Relaxed structures: CdSe

Biaxial strain was applied to CdSe in the (110) plane. Positive strain is tensile. The atoms and the rest of the lattice relaxed, so that the only stress is the imposed one.

CdSe (F-43m), relaxed in AM05 (VASP):
{"group": "F-43m", "cell": {"a": 6.116}, "sites": [["Cd", "4a", 0, 0, 0], ["Se", "4c", 0.25, 0.25, 0.25]]}

CdSe (F-43m), relaxed in mBEEF (VASP):
{"group": "F-43m", "cell": {"a": 6.165}, "sites": [["Cd", "4a", 0, 0, 0], ["Se", "4c", 0.25, 0.25, 0.25]]}

CdSe (F-43m), +0.8% biaxial strain in the (110) plane, relaxed in HSE06 (VASP):
{"group": "Imm2", "cell": {"a": 4.315, "b": 4.382, "c": 6.197}, "sites": [["Cd", "2a", 0, 0, 0.9985], ["Se", "2b", 0, 0.5, 0.7515]]}

CdSe (F-43m), +0.8% biaxial strain in the (110) plane, relaxed in PBEsol (GPAW):
{"group": "Imm2", "cell": {"a": 4.26, "b": 4.329, "c": 6.122}, "sites": [["Cd", "2a", 0, 0, 0.9983], ["Se", "2b", 0, 0.5, 0.7517]]}

CdSe (F-43m), +0.8% biaxial strain in the (110) plane, relaxed in r2SCAN (VASP):
{"group": "Imm2", "cell": {"a": 4.306, "b": 4.375, "c": 6.187}, "sites": [["Cd", "2a", 0, 0, 0.9984], ["Se", "2b", 0, 0.5, 0.7516]]}

CdSe (F-43m), +0.8% biaxial strain in the (110) plane, relaxed in AM05 (VASP):
{"group": "Imm2", "cell": {"a": 4.293, "b": 4.359, "c": 6.165}, "sites": [["Cd", "2a", 0, 0, 0.9985], ["Se", "2b", 0, 0.5, 0.7515]]}

CdSe (F-43m), +0.8% biaxial strain in the (110) plane, relaxed in mBEEF (VASP):
{"group": "Imm2", "cell": {"a": 4.331, "b": 4.395, "c": 6.215}, "sites": [["Cd", "2a", 0, 0, 0.9988], ["Se", "2b", 0, 0.5, 0.7512]]}

CdSe (F-43m), +0.8% biaxial strain in the (110) plane, relaxed in SCAN (GPAW):
{"group": "Imm2", "cell": {"a": 4.284, "b": 4.354, "c": 6.157}, "sites": [["Cd", "2a", 0, 0, 0.0017], ["Se", "2b", 0, 0.5, 0.2483]]}

CdSe (F-43m), +1.6% biaxial strain in the (110) plane, relaxed in HSE06 (VASP):
{"group": "Imm2", "cell": {"a": 4.284, "b": 4.417, "c": 6.246}, "sites": [["Cd", "2a", 0, 0, 0.9971], ["Se", "2b", 0, 0.5, 0.7529]]}

CdSe (F-43m), +1.6% biaxial strain in the (110) plane, relaxed in PBEsol (GPAW):
{"group": "Imm2", "cell": {"a": 4.227, "b": 4.363, "c": 6.17}, "sites": [["Cd", "2a", 0, 0, 0.9968], ["Se", "2b", 0, 0.5, 0.7532]]}

CdSe (F-43m), +1.6% biaxial strain in the (110) plane, relaxed in r2SCAN (VASP):
{"group": "Imm2", "cell": {"a": 4.273, "b": 4.41, "c": 6.236}, "sites": [["Cd", "2a", 0, 0, 0.9968], ["Se", "2b", 0, 0.5, 0.7532]]}

CdSe (F-43m), +1.6% biaxial strain in the (110) plane, relaxed in AM05 (VASP):
{"group": "Imm2", "cell": {"a": 4.262, "b": 4.394, "c": 6.214}, "sites": [["Cd", "2a", 0, 0, 0.9971], ["Se", "2b", 0, 0.5, 0.7529]]}

CdSe (F-43m), +1.6% biaxial strain in the (110) plane, relaxed in mBEEF (VASP):
{"group": "Imm2", "cell": {"a": 4.303, "b": 4.429, "c": 6.264}, "sites": [["Cd", "2a", 0, 0, 0.9975], ["Se", "2b", 0, 0.5, 0.7525]]}

CdSe (F-43m), +1.6% biaxial strain in the (110) plane, relaxed in SCAN (GPAW):
{"group": "Imm2", "cell": {"a": 4.251, "b": 4.388, "c": 6.206}, "sites": [["Cd", "2a", 0, 0, 0.9968], ["Se", "2b", 0, 0.5, 0.7532]]}

CdSe (F-43m), +2.4% biaxial strain in the (110) plane, relaxed in HSE06 (VASP):
{"group": "Imm2", "cell": {"a": 4.254, "b": 4.452, "c": 6.296}, "sites": [["Cd", "2a", 0, 0, 0.9959], ["Se", "2b", 0, 0.5, 0.7541]]}

CdSe (F-43m), +2.4% biaxial strain in the (110) plane, relaxed in PBEsol (GPAW):
{"group": "Imm2", "cell": {"a": 4.196, "b": 4.398, "c": 6.219}, "sites": [["Cd", "2a", 0, 0, 0.9954], ["Se", "2b", 0, 0.5, 0.7546]]}

CdSe (F-43m), +2.4% biaxial strain in the (110) plane, relaxed in AM05 (VASP):
{"group": "Imm2", "cell": {"a": 4.233, "b": 4.429, "c": 6.263}, "sites": [["Cd", "2a", 0, 0, 0.9959], ["Se", "2b", 0, 0.5, 0.7541]]}

CdSe (F-43m), +2.4% biaxial strain in the (110) plane, relaxed in mBEEF (VASP):
{"group": "Imm2", "cell": {"a": 4.274, "b": 4.464, "c": 6.313}, "sites": [["Cd", "2a", 0, 0, 0.9963], ["Se", "2b", 0, 0.5, 0.7537]]}

CdSe (F-43m), +2.4% biaxial strain in the (110) plane, relaxed in SCAN (GPAW):
{"group": "Imm2", "cell": {"a": 4.22, "b": 4.423, "c": 6.255}, "sites": [["Cd", "2a", 0, 0, 0.0046], ["Se", "2b", 0, 0.5, 0.2454]]}

CdSe (F-43m), +2.4% biaxial strain in the (110) plane, other dimensions held, relaxed in HSE06 (VASP):
{"group": "Imm2", "cell": {"a": 4.347, "b": 4.452, "c": 6.296}, "sites": [["Cd", "2a", 0, 0, 0.998], ["Se", "2b", 0, 0.5, 0.752]]}

CdSe (F-43m), +2.4% biaxial strain in the (110) plane, other dimensions held, relaxed in PBEsol (GPAW):
{"group": "Imm2", "cell": {"a": 4.294, "b": 4.398, "c": 6.219}, "sites": [["Cd", "2a", 0, 0, 0.9978], ["Se", "2b", 0, 0.5, 0.7522]]}

CdSe (F-43m), +2.4% biaxial strain in the (110) plane, other dimensions held, relaxed in AM05 (VASP):
{"group": "Imm2", "cell": {"a": 4.325, "b": 4.429, "c": 6.263}, "sites": [["Cd", "2a", 0, 0, 0.998], ["Se", "2b", 0, 0.5, 0.752]]}

CdSe (F-43m), +2.4% biaxial strain in the (110) plane, other dimensions held, relaxed in mBEEF (VASP):
{"group": "Imm2", "cell": {"a": 4.36, "b": 4.464, "c": 6.313}, "sites": [["Cd", "2a", 0, 0, 0.9981], ["Se", "2b", 0, 0.5, 0.7519]]}

CdSe (F-43m), +2.4% biaxial strain in the (110) plane, other dimensions held, relaxed in SCAN (GPAW):
{"group": "Imm2", "cell": {"a": 4.319, "b": 4.423, "c": 6.255}, "sites": [["Cd", "2a", 0, 0, 0.0022], ["Se", "2b", 0, 0.5, 0.2478]]}
